Relaxed structures: Ga4Se3S

One point defect at a time was put into Ga4Se3S: Ga-on-Se antisite (site 1 of 3); Li interstitial. The perfect cell has 32 atoms. Its lattice was held, and the atoms relaxed.

A neutral Ga-on-Se antisite (site 1 of 3) in Ga4Se3S (P3m1), 32-atom cell, spin-polarized, relaxed in PBE+D3(BJ) (Quantum ESPRESSO):
{"group": "P3m1", "cell": {"a": 7.451, "c": 15.676}, "sites": [["Ga", "1a", 0, 0, 0.42], ["Ga", "1a", 0, 0, 0.5756], ["Ga", "1a", 0, 0, 0.8614], ["Ga", "1c", "2/3", "1/3", 0.081], ["Ga", "1c", "2/3", "1/3", 0.9242], ["Ga", "3d", 0.1686, 0.3372, 0.0793], ["Ga", "3d", 0.1723, 0.3446, 0.9219], ["Ga", "3d", 0.5009, 0.0018, 0.5792], ["Ga", "3d", 0.5012, 0.0024, 0.423], ["S", "1a", 0, 0, 0.1432], ["S", "3d", 0.5004, 0.0008, 0.1472], ["Se", "1b", "1/3", "2/3", 0.3483], ["Se", "1b", "1/3", "2/3", 0.6539], ["Se", "3d", 0.3287, 0.1643, 0.656], ["Se", "3d", 0.3348, 0.1674, 0.3452], ["Se", "3d", 0.501, 0.002, 0.8456]]}

A neutral Li interstitial in Ga4Se3S (P3m1), 32-atom cell, relaxed in PBE+D3(BJ) (Quantum ESPRESSO):
{"group": "P3m1", "cell": {"a": 7.451, "c": 15.676}, "sites": [["Ga", "1a", 0, 0, 0.0913], ["Ga", "1a", 0, 0, 0.9373], ["Ga", "1b", "1/3", "2/3", 0.415], ["Ga", "1b", "1/3", "2/3", 0.5722], ["Ga", "3d", 0.0036, 0.5018, 0.0863], ["Ga", "3d", 0.0108, 0.5054, 0.9299], ["Ga", "3d", 0.3353, 0.1677, 0.4155], ["Ga", "3d", 0.3391, 0.1695, 0.5709], ["Li", "1a", 0, 0, 0.7526], ["S", "1b", "1/3", "2/3", 0.1524], ["S", "3d", 0.3363, 0.1682, 0.1509], ["Se", "1b", "1/3", "2/3", 0.8471], ["Se", "1c", "2/3", "1/3", 0.3388], ["Se", "1c", "2/3", "1/3", 0.6521], ["Se", "3d", 0.1643, 0.3287, 0.6487], ["Se", "3d", 0.1658, 0.3316, 0.3399], ["Se", "3d", 0.333, 0.1665, 0.8553]]}
